Relaxed structures: Ge2AsP

In a sheet of Ge2AsP, a fraction x of the Ge atoms was replaced by Si. Every composition used one cell of 12 atoms with 6 of these sites, and the atoms and the in-plane lattice relaxed.

A sheet of Si2Ge4As3P3, relaxed in PBE (GPAW):
12
Lattice="10.9104 0.0002 0 -0.6234 3.635 0 0 0 17.9717" pbc="T T F"
P 8.131 1.394 6.55
As 4.596 2.659 6.989
P 0.861 0.148 7.21
Si 6.875 3.05 7.587
Ge 10.095 1.731 7.82
Ge 4.425 0.759 8.558
Si 2.105 0.361 9.141
Ge 6.8 3.037 10.021
Ge 10.106 1.733 10.292
P 1.512 2.13 10.537
As 5.66 0.971 10.723
As 8.762 3.374 11.522

A sheet of Si4Ge2As3P3, relaxed in PBE (GPAW):
12
Lattice="10.8042 -0.0028 0 -0.6184 3.6055 0 0 0 17.9044" pbc="T T F"
P 8.18 1.403 6.479
As 4.469 2.622 7.032
P 0.782 0.134 7.192
Ge 6.855 3.031 7.58
Si 10.015 1.718 7.79
Si 4.416 0.757 8.55
Ge 2.108 0.362 9.176
Si 6.737 3.011 9.992
Si 9.979 1.711 10.151
As 5.651 0.969 10.635
P 1.361 2.089 10.634
As 8.688 3.346 11.345

A sheet of Si5GeAs3P3, relaxed in PBE (GPAW):
12
Lattice="10.6924 -0.0107 0 -0.6146 3.5835 0 0 0 17.8708" pbc="T T F"
P 7.953 1.364 6.496
As 4.416 2.602 7.038
P 0.898 0.154 7.165
Si 6.721 2.997 7.564
Ge 9.907 1.699 7.783
Si 4.342 0.745 8.56
Si 2.084 0.357 9.133
Si 6.667 2.988 9.926
Si 9.908 1.699 10.192
P 1.426 2.089 10.531
As 5.598 0.96 10.626
As 8.586 3.317 11.35

A sheet of Si2AsP, relaxed in PBE (GPAW):
12
Lattice="10.6348 -0.0109 0 -0.6114 3.5648 0 0 0 17.8372" pbc="T T F"
P 7.984 1.369 6.529
As 4.425 2.594 6.99
P 0.8 0.137 7.186
Si 6.718 2.987 7.571
Si 9.852 1.69 7.786
Si 4.321 0.741 8.51
Si 2.069 0.355 9.103
Si 6.623 2.971 9.925
Si 9.842 1.688 10.135
P 1.419 2.078 10.502
As 5.537 0.95 10.602
As 8.549 3.301 11.328
